Relaxed structures: Ti3Au

In Ti3Au, every Au atom was replaced by Zn, Pd or Ag. Each began in the structure of Ti3Au, and the atoms and the lattice relaxed within its symmetry.

Ti3Au (Pm-3m), relaxed in PBEsol:
{"group": "Pm-3m", "cell": {"a": 4.019}, "sites": [["Au", "1a", 0, 0, 0], ["Ti", "3c", 0, 0.5, 0.5]]}

Ti3Zn (Pm-3m), relaxed in PBEsol:
{"group": "Pm-3m", "cell": {"a": 3.96}, "sites": [["Ti", "3c", 0, 0.5, 0.5], ["Zn", "1a", 0, 0, 0]]}

Ti3Pd (Pm-3m), unstable to distortion according to a learned potential, relaxed in PBEsol:
{"group": "Pm-3m", "cell": {"a": 3.983}, "sites": [["Pd", "1a", 0, 0, 0], ["Ti", "3c", 0, 0.5, 0.5]]}

Ti3Ag (Pm-3m), relaxed in PBEsol:
{"group": "Pm-3m", "cell": {"a": 4.037}, "sites": [["Ag", "1a", 0, 0, 0], ["Ti", "3c", 0, 0.5, 0.5]]}

Ti3Zn (Pm-3m), held on the lattice of Ti3Au, relaxed in PBEsol:
{"group": "Pm-3m", "cell": {"a": 4.019}, "sites": [["Ti", "3c", 0, 0.5, 0.5], ["Zn", "1a", 0, 0, 0]]}
